Relaxed structures: NaF

Films of NaF with (001) faces were cut to different thicknesses. Each has the bulk's composition, and bare surfaces. The in-plane lattice was held at the bulk's, and all atoms relaxed.

The (001) surface of NaF (Fm-3m), 6.9 Å film, relaxed in PBEsol (GPAW):
6
Lattice="3.2757 0 0 0 3.2757 0 0 0 17.628" pbc="T T F"
F 0 0 6.491
Na 1.638 1.638 6.512
Na 0 0 8.814
F 1.638 1.638 8.814
F 0 0 11.137
Na 1.638 1.638 11.116

The (001) surface of NaF (Fm-3m), 9.3 Å film, relaxed in PBEsol (GPAW):
8
Lattice="3.2757 0 0 0 3.2757 0 0 0 19.942" pbc="T T F"
F 0 0 6.484
Na 1.638 1.638 6.507
Na 0 0 8.808
F 1.638 1.638 8.812
F 0 0 11.129
Na 1.638 1.638 11.134
Na 0 0 13.435
F 1.638 1.638 13.458

The (001) surface of NaF (Fm-3m), 11.6 Å film, relaxed in PBEsol (GPAW):
10
Lattice="3.2757 0 0 0 3.2757 0 0 0 22.256" pbc="T T F"
F 0 0 6.488
Na 1.638 1.638 6.509
Na 0 0 8.808
F 1.638 1.638 8.812
F 0 0 11.128
Na 1.638 1.638 11.128
Na 0 0 13.447
F 1.638 1.638 13.444
Na 1.638 1.638 15.747
F 0 0 15.768

The (001) surface of NaF (Fm-3m), 13.9 Å film, relaxed in PBEsol (GPAW):
12
Lattice="3.2757 0 0 0 3.2757 0 0 0 24.57" pbc="T T F"
F 0 0 6.484
Na 1.638 1.638 6.505
Na 0 0 8.804
F 1.638 1.638 8.807
F 0 0 11.124
Na 1.638 1.638 11.125
Na 0 0 13.445
F 1.638 1.638 13.446
F 0 0 15.763
Na 1.638 1.638 15.766
Na 0 0 18.065
F 1.638 1.638 18.086
